Relaxed structures: Sc5In2N7

Biaxial strain was applied to Sc5In2N7 in the (110) plane. Positive strain is tensile. Indices refer to the conventional cell of the ordered crystal (I4/mmm). On the cubic axes of the simpler crystal in which Sc and In aren't told apart, (110) is of the type {100}. The atoms and the rest of the lattice relaxed, so that the only stress is the imposed one.

Sc5In2N7 (I4/mmm), -2% biaxial strain in the (110) plane, relaxed in PBE (VASP):
{"group": "Fmmm", "cell": {"a": 4.474, "b": 4.632, "c": 31.589}, "sites": [["In", "8i", 0, 0, 0.0728], ["N", "4a", 0, 0, 0], ["N", "8i", 0, 0, 0.1462], ["N", "8i", 0, 0, 0.2852], ["N", "8i", 0, 0, 0.4276], ["Sc", "4b", 0, 0, 0.5], ["Sc", "8i", 0, 0, 0.2151], ["Sc", "8i", 0, 0, 0.3553]]}

Sc5In2N7 (I4/mmm), -1% biaxial strain in the (110) plane, relaxed in PBE (VASP):
{"group": "Fmmm", "cell": {"a": 4.52, "b": 4.598, "c": 31.911}, "sites": [["In", "8i", 0, 0, 0.0728], ["N", "4a", 0, 0, 0], ["N", "8i", 0, 0, 0.1464], ["N", "8i", 0, 0, 0.2851], ["N", "8i", 0, 0, 0.4275], ["Sc", "4b", 0, 0, 0.5], ["Sc", "8i", 0, 0, 0.2152], ["Sc", "8i", 0, 0, 0.3551]]}

Sc5In2N7 (I4/mmm), +1% biaxial strain in the (110) plane, relaxed in PBE (VASP):
{"group": "Fmmm", "cell": {"a": 4.535, "b": 4.611, "c": 32.556}, "sites": [["In", "8i", 0, 0, 0.073], ["N", "4a", 0, 0, 0], ["N", "8i", 0, 0, 0.1468], ["N", "8i", 0, 0, 0.2849], ["N", "8i", 0, 0, 0.4272], ["Sc", "4b", 0, 0, 0.5], ["Sc", "8i", 0, 0, 0.2153], ["Sc", "8i", 0, 0, 0.3545]]}

Sc5In2N7 (I4/mmm), +2% biaxial strain in the (110) plane, relaxed in PBE (VASP):
{"group": "Fmmm", "cell": {"a": 4.507, "b": 4.657, "c": 32.878}, "sites": [["In", "8i", 0, 0, 0.0731], ["N", "4a", 0, 0, 0], ["N", "8i", 0, 0, 0.1471], ["N", "8i", 0, 0, 0.2849], ["N", "8i", 0, 0, 0.4271], ["Sc", "4b", 0, 0, 0.5], ["Sc", "8i", 0, 0, 0.2154], ["Sc", "8i", 0, 0, 0.3542]]}

Sc5In2N7 (I4/mmm), +2% biaxial strain in the (110) plane, other dimensions held, relaxed in PBE (VASP):
{"group": "Fmmm", "cell": {"a": 4.566, "b": 4.657, "c": 32.878}, "sites": [["In", "8i", 0, 0, 0.4269], ["N", "4b", 0, 0, 0.5], ["N", "8i", 0, 0, 0.0729], ["N", "8i", 0, 0, 0.2151], ["N", "8i", 0, 0, 0.3529], ["Sc", "4a", 0, 0, 0], ["Sc", "8i", 0, 0, 0.1458], ["Sc", "8i", 0, 0, 0.2846]]}
